Relaxed structures: Li7TaO6

The amount of Ni in Li7TaO6 was varied, by putting it in place of one Li atom (site 3 of 3) in cells of 28 and 14 atoms. In each cell the atoms and the lattice relaxed.

Ni substituting for Li (site 3 of 3) in Li7TaO6 (R3), 7.14% Ni, spin-polarized, relaxed in LDA (Quantum ESPRESSO):
{"group": "R3", "cell": {"a": 5.457, "c": 28.869}, "sites": [["Li", "3a", 0, 0, 0.8274], ["Li", "9b", 0.054, 0.7194, 0.3918], ["Li", "9b", 0.0546, 0.7145, 0.8909], ["Li", "9b", 0.0613, 0.3775, 0.275], ["Li", "9b", 0.0634, 0.3783, 0.776], ["Ni", "3a", 0, 0, 0.3269], ["O", "9b", 0.0011, 0.2899, 0.0421], ["O", "9b", 0.0103, 0.2969, 0.5411], ["O", "9b", 0.0195, 0.6318, 0.1263], ["O", "9b", 0.025, 0.6399, 0.6253], ["Ta", "3a", 0, 0, 0.0011], ["Ta", "3a", 0, 0, 0.5005]]}

Ni substituting for Li (site 3 of 3) in Li7TaO6 (R3), 14.3% Ni, spin-polarized, relaxed in LDA (Quantum ESPRESSO):
{"group": "R3", "cell": {"a": 5.487, "c": 14.453}, "sites": [["Li", "9b", 0.0542, 0.3339, 0.2175], ["Li", "9b", 0.0636, 0.6859, 0.449], ["Ni", "3a", 0, 0, 0.3476], ["O", "9b", 0.0003, 0.7114, 0.916], ["O", "9b", 0.0261, 0.3866, 0.7486], ["Ta", "3a", 0, 0, 0.9975]]}
